Relaxed structures: ZrTi2Se6

In ZrTi2Se6, every Zr atom was replaced by Sn or Hf. Each began in the structure of ZrTi2Se6, and the atoms and the lattice relaxed within its symmetry.

ZrTi2Se6 (C2/m), relaxed in rev-vdW-DF2 (VASP):
{"group": "C2/m", "cell": {"a": 16.238, "b": 3.601, "c": 7.565, "beta": 106.9}, "sites": [["Se", "4i", 0.0033, 0.5, 0.2626], ["Se", "4i", 0.1673, 0, 0.5776], ["Se", "4i", 0.1723, 0, 0.0944], ["Ti", "4i", 0.1695, 0.5, 0.3363], ["Zr", "2a", 0, 0, 0]]}

SnTi2Se6 (C2/m), relaxed in r2SCAN+D3(BJ) (VASP):
{"group": "C2/m", "cell": {"a": 16.353, "b": 3.652, "c": 7.524, "beta": 105.04}, "sites": [["Se", "4i", 0.0079, 0.5, 0.2605], ["Se", "4i", 0.1658, 0, 0.57], ["Se", "4i", 0.1732, 0, 0.0953], ["Sn", "2a", 0, 0, 0], ["Ti", "4i", 0.1767, 0.5, 0.3335]]}

SnTi2Se6 (C2/m), relaxed in rev-vdW-DF2 (VASP):
{"group": "C2/m", "cell": {"a": 16.452, "b": 3.602, "c": 7.514, "beta": 104.63}, "sites": [["Se", "4i", 0.01, 0.5, 0.2735], ["Se", "4i", 0.1668, 0, 0.5837], ["Se", "4i", 0.1735, 0, 0.0982], ["Sn", "2a", 0, 0, 0], ["Ti", "4i", 0.1748, 0.5, 0.3421]]}

HfTi2Se6 (C2/m), relaxed in r2SCAN+D3(BJ) (VASP):
{"group": "C2/m", "cell": {"a": 16.23, "b": 3.618, "c": 7.545, "beta": 106.54}, "sites": [["Hf", "2a", 0, 0, 0], ["Se", "4i", 0.0034, 0.5, 0.2563], ["Se", "4i", 0.1683, 0, 0.5757], ["Se", "4i", 0.17, 0, 0.0944], ["Ti", "4i", 0.1693, 0.5, 0.3357]]}

HfTi2Se6 (C2/m), relaxed in rev-vdW-DF2 (VASP):
{"group": "C2/m", "cell": {"a": 16.244, "b": 3.591, "c": 7.549, "beta": 107.09}, "sites": [["Hf", "2a", 0, 0, 0], ["Se", "4i", 0.0028, 0.5, 0.2596], ["Se", "4i", 0.1675, 0, 0.5784], ["Se", "4i", 0.1709, 0, 0.0923], ["Ti", "4i", 0.1695, 0.5, 0.3363]]}
